Relaxed structures: Ca6Au5Cu

One point defect at a time was put into Ca6Au5Cu: Cu-on-Ca antisite (next to 6 Au and 2 Cu); Cu-on-Au antisite (site 3 of 3). The perfect cell has 36 atoms. Its lattice was held, and the atoms relaxed.

Ca6Au5Cu (C2/m), relaxed in r2SCAN:
{"group": "C2/m", "cell": {"a": 5.088, "b": 15.277, "c": 7.173, "beta": 90.0}, "sites": [["Au", "2d", 0, 0.5, 0.5], ["Au", "4g", 0, 0.1622, 0], ["Au", "4h", 0, 0.1679, 0.5], ["Ca", "4i", 0.0001, 0, 0.7495], ["Ca", "8j", 0.0002, 0.3334, 0.7511], ["Cu", "2b", 0, 0.5, 0]]}

Ca6Au5Cu (C2/m), relaxed in PBEsol:
{"group": "C2/m", "cell": {"a": 5.039, "b": 15.128, "c": 7.093, "beta": 90.0}, "sites": [["Au", "2d", 0, 0.5, 0.5], ["Au", "4g", 0, 0.163, 0], ["Au", "4h", 0, 0.1677, 0.5], ["Ca", "4i", 0, 0, 0.2503], ["Ca", "8j", 0.0001, 0.3334, 0.2492], ["Cu", "2b", 0, 0.5, 0]]}

A neutral Cu-on-Ca antisite (next to 6 Au and 2 Cu) in Ca6Au5Cu (C2/m), 36-atom cell, relaxed in r2SCAN:
36
Lattice="5.0877 0 -7.1732 -7.6315 -7.6387 0 -7.6315 7.6387 0" pbc="T T T"
Au -5.083 -2.063 -7.014
Au -5.083 2.063 -7.014
Cu -3.263 0 -6.866
Cu -6.824 0 -6.696
Ca -10.125 0 -5.505
Ca -5.097 -5.07 -5.41
Ca -7.628 -2.603 -5.397
Ca -2.585 -2.482 -5.364
Ca -0.044 0 -5.396
Ca -2.585 2.482 -5.364
Ca -7.628 2.603 -5.397
Ca -5.097 5.07 -5.41
Cu -4.951 0 -5.041
Au -7.394 0 -3.898
Au -2.544 -5.042 -3.689
Au 2.528 0 -3.725
Au -2.544 5.042 -3.689
Au -7.644 -5.065 -3.551
Au -5.117 -2.462 -3.639
Au -2.654 0 -3.605
Au -5.117 2.462 -3.639
Au -7.644 5.065 -3.551
Ca -10.139 0 -2.059
Ca -0.05 0 -1.855
Ca -5.063 -5.107 -1.813
Ca -2.562 -2.6 -1.774
Ca -7.665 -2.495 -1.793
Ca -5.108 0 -1.84
Ca -7.665 2.495 -1.793
Ca -2.562 2.6 -1.774
Ca -5.063 5.107 -1.813
Au -7.636 -5.092 -0.053
Au -7.636 5.092 -0.053
Au -5.103 -2.491 -0.024
Cu -2.588 0 -0.006
Au -5.103 2.491 -0.024

A neutral Cu-on-Ca antisite (next to 6 Au and 2 Cu) in Ca6Au5Cu (C2/m), 36-atom cell, relaxed in PBEsol:
36
Lattice="5.0386 0 -7.0929 -7.5579 -7.5638 0 -7.5579 7.5638 0" pbc="T T T"
Cu 2.48 0 -7.085
Au -5.032 -2.046 -6.914
Au -5.032 2.046 -6.914
Cu -3.184 0 -6.804
Cu -6.793 0 -6.635
Ca -5.053 -5.002 -5.356
Ca -10.023 0 -5.442
Ca -5.053 5.002 -5.356
Ca -7.563 -2.574 -5.337
Ca -2.551 -2.455 -5.301
Ca -0.047 0 -5.33
Ca -2.551 2.455 -5.301
Ca -7.563 2.574 -5.337
Cu -4.896 0 -5.006
Au -7.314 0 -3.847
Au -2.53 -4.999 -3.653
Au 2.509 0 -3.705
Au -2.53 4.999 -3.653
Au -5.07 -2.406 -3.615
Au -5.07 2.406 -3.615
Au -7.564 -5.02 -3.501
Au -2.629 0 -3.546
Au -7.564 5.02 -3.501
Ca -10.044 0 -2.023
Ca -5.007 -5.058 -1.792
Ca -2.542 -2.576 -1.756
Ca -7.597 -2.461 -1.778
Ca -5.065 0 -1.8
Ca -0.035 0 -1.82
Ca -7.597 2.461 -1.778
Ca -2.542 2.576 -1.756
Ca -5.007 5.058 -1.792
Au -7.561 -5.024 -0.055
Au -7.561 5.024 -0.055
Au -5.065 -2.481 -0.027
Au -5.065 2.481 -0.027

A neutral Cu-on-Au antisite (site 3 of 3) in Ca6Au5Cu (C2/m), 36-atom cell, relaxed in r2SCAN:
36
Lattice="5.0877 0 -7.1732 -7.6315 -7.6387 0 -7.6315 7.6387 0" pbc="T T T"
Au 0.002 -2.471 -7.166
Cu -7.623 -0.009 -7.17
Au 0.002 2.483 -7.133
Ca -5.084 -5.093 -5.388
Ca -7.633 -2.547 -5.389
Ca -2.549 -2.545 -5.382
Ca -10.177 0.002 -5.378
Ca -5.085 -0.002 -5.37
Ca -0.001 0.001 -5.372
Ca -7.636 2.546 -5.393
Ca -2.544 2.544 -5.384
Ca -5.083 5.095 -5.384
Cu -7.632 -5.059 -3.587
Au -2.531 -5.074 -3.583
Au -5.128 -2.599 -3.586
Au -7.631 0.007 -3.587
Au -2.517 0.028 -3.582
Au 2.517 0.028 -3.591
Au -5.1 2.565 -3.59
Au -2.504 5.04 -3.587
Au -7.631 5.064 -3.587
Ca -5.087 -5.094 -1.789
Ca -7.63 -2.547 -1.784
Ca -2.549 -2.544 -1.789
Ca -10.178 -0.002 -1.803
Ca -5.086 0.002 -1.795
Ca 0.001 0.001 -1.801
Ca -7.627 2.546 -1.78
Ca -2.547 2.546 -1.785
Ca -5.082 5.094 -1.791
Au -7.634 -5.156 -0.04
Au -10.175 -2.468 0
Cu -7.64 -0.009 -0.004
Cu -2.544 -0.01 0
Au -10.175 2.473 0
Au -7.634 5.168 -0.007

A neutral Cu-on-Au antisite (site 3 of 3) in Ca6Au5Cu (C2/m), 36-atom cell, relaxed in PBEsol:
36
Lattice="5.0386 0 -7.0929 -7.5579 -7.5638 0 -7.5579 7.5638 0" pbc="T T T"
Au 0 -2.461 -7.087
Cu -7.554 -0.009 -7.09
Au 0.005 2.47 -7.06
Ca -5.036 -5.044 -5.324
Ca -7.559 -2.522 -5.325
Ca -2.523 -2.52 -5.322
Ca -10.079 0.001 -5.319
Ca -5.037 -0.002 -5.314
Ca -0.001 0.002 -5.313
Ca -7.562 2.519 -5.33
Ca -2.518 2.519 -5.323
Ca -5.035 5.046 -5.324
Au -5.048 2.536 -3.552
Cu -7.558 -5.017 -3.546
Au -2.51 -5.028 -3.541
Au -5.071 -2.563 -3.546
Au -7.558 0.004 -3.546
Au -2.496 0.023 -3.544
Au 2.496 0.023 -3.549
Au -7.558 5.02 -3.546
Au -2.487 5.001 -3.547
Ca -5.04 -5.044 -1.77
Ca -7.557 -2.522 -1.768
Ca -2.523 -2.518 -1.769
Ca -10.079 -0.002 -1.779
Ca -5.037 0.001 -1.774
Ca 0.001 0.002 -1.779
Ca -7.554 2.519 -1.762
Ca -2.522 2.52 -1.769
Ca -5.034 5.044 -1.771
Au -7.563 -5.094 -0.033
Au -10.077 -2.462 0
Cu -7.562 -0.009 -0.003
Cu -2.519 -0.003 0
Au -10.077 2.465 0
Au -7.558 5.103 -0.006
